Crystal record: Ag2Bi2SeTe3 (C2/m)

This crystal was modelled from Ag2Ga2SeTe3 (C2) by replacing Ga by Bi.

Method
Structure relaxed by r2SCAN in our DFT code. Relaxed separately: the hybrid HSE06 (our DFT code) and PBEsol (our DFT code).

Computing times, on virtual CPUs of a shared AMD EPYC server
Method | k-points | One run
r2SCAN (our DFT code) | 7×7×7 | 2.3 min on 2 CPUs
PBEsol (our DFT code) | 7×7×7 | 2.3 min on 1 CPU
r2SCAN (our DFT code, second run) | 7×7×7 | 63 s on 2 CPUs
mBEEF (VASP) | 7×7×7 | not given
HSE06 (our DFT code) | 7×7×7 | 2.2 min on 16 CPUs
HISS (our DFT code) | 7×7×7 | 1.8 min on 16 CPUs
One run is the wall time to compute the 8-atom cell from scratch, at fixed geometry with those k-points, plus any analysis of its bands, orbitals and charges, which differs between methods.

The cell's proportions changed by 101% as it relaxed. A machine-learned potential finds that this structure, once disturbed, distorts and gains at least 11 meV per atom. Spin-orbit coupling is left out of the properties listed below, though the crystal holds Bi and Te.

Properties
Property | Method and value
Band gap (eV) | r2SCAN gives 0.19, HSE06 gives 0.46, PBEsol gives 0.00
Formation energy (eV/atom) | r2SCAN gives −0.187, HSE06 gives −0.203, PBEsol gives −0.134
Volume per atom (Å³) | r2SCAN gives 28.73, HSE06 gives 28.82, PBEsol gives 27.04
Harmonic-mean electron mass (m_e) | HSE06 gives 0.109
Highest TO phonon at Γ (cm⁻¹) | r2SCAN gives 138, PBEsol gives 139

The r2SCAN gap is so narrow that the bands may be crossed or inverted.

Stability
At 0 K, r2SCAN finds it unstable, with imaginary vibration at the zone centre (down to 28i cm⁻¹), though PBEsol finds no imaginary vibration at the zone centre.

Structure
Monoclinic, C2/m (No. 12), with a = 14.491 Å, b = 4.397 Å, c = 7.369 Å, β = 101.7°
Bi 4i (0.1302, 0, 0.860)
Se 2c (0, 0, 1/2)
Ag 4i (0.5982, 0, 0.388)
Te 2b (0, 1/2, 0), 4i (0.2477, 0, 0.269)

Ag has 2 Se at 2.83 and 4 Te at 2.92 to 3.33 Å; Bi has 1 Se at 2.93 and 5 Te at 3.09 to 3.20 Å.